Relaxed structures: HgS

Films of HgS with (10-10) faces were cut to different thicknesses. Each has the bulk's composition, and bare surfaces. The in-plane lattice was held at the bulk's, and all atoms relaxed.

The (10-10) surface of HgS (P63mc), 3.6 Å film, relaxed in PBEsol (VASP):
12
Lattice="4.1651 0 0 0 20.3964 0 0 0 15.4048" pbc="T T F"
S 0 4.722 5.877
S 0 11.274 6.658
S 2.083 17.965 7.14
Hg 0 2.956 7.331
Hg 2.083 9.99 7.341
Hg 0 6.634 7.358
Hg 0 16.832 8.047
Hg 0 13.154 8.074
Hg 2.083 20.189 8.063
S 2.083 7.766 8.264
S 0 1.076 8.747
S 0 14.92 9.528

The (10-10) surface of HgS (P63mc), 7.2 Å film, relaxed in PBEsol (VASP):
24
Lattice="4.1651 0 0 0 20.3964 0 0 0 19.0119" pbc="T T F"
S 0 4.476 5.788
S 0 11.401 6.272
Hg 0 6.556 6.939
Hg 2.083 10.186 7.091
S 2.083 17.907 7.573
Hg 0 3.162 7.722
S 2.083 7.831 7.761
Hg 0 13.081 7.916
Hg 2.083 20.156 8.449
Hg 0 16.975 8.645
S 0 1.102 9.06
S 2.083 4.446 9.385
S 0 14.644 9.627
S 2.083 11.3 9.952
Hg 2.083 6.777 10.367
Hg 0 9.958 10.563
Hg 2.083 2.883 11.096
Hg 2.083 13.361 11.29
S 0 18.03 11.25
S 0 7.709 11.438
Hg 0 20.385 11.921
Hg 2.083 16.754 12.073
S 2.083 1.202 12.74
S 2.083 14.674 13.224

The (10-10) surface of HgS (P63mc), 10.8 Å film, relaxed in PBEsol (VASP):
36
Lattice="4.1651 0 0 0 20.3964 0 0 0 22.6191" pbc="T T F"
S 0 4.233 5.985
S 0 11.271 6.19
Hg 0 6.448 6.818
Hg 2.083 10.212 7.269
S 2.083 7.748 7.588
S 2.083 17.906 7.623
Hg 0 13.046 7.7
Hg 0 3.432 8.242
Hg 2.083 20.175 8.499
Hg 0 17.217 8.825
S 0 1.019 9.174
S 0 14.632 9.407
S 2.083 4.297 9.678
S 2.083 11.162 9.858
Hg 2.083 6.795 10.056
Hg 2.083 13.546 10.701
Hg 0 10.194 10.973
S 0 7.685 11.243
S 0 17.883 11.376
Hg 0 20.392 11.646
Hg 2.083 3.348 11.918
Hg 2.083 16.993 12.563
S 2.083 0.964 12.762
S 2.083 14.495 12.941
S 0 4.434 13.212
S 0 11.217 13.445
Hg 0 7.019 13.794
Hg 2.083 9.977 14.12
Hg 0 13.631 14.377
Hg 0 2.848 14.919
S 2.083 7.708 14.996
S 2.083 17.946 15.031
Hg 2.083 0.013 15.35
Hg 0 16.646 15.802
S 0 1.073 16.429
S 0 14.432 16.634
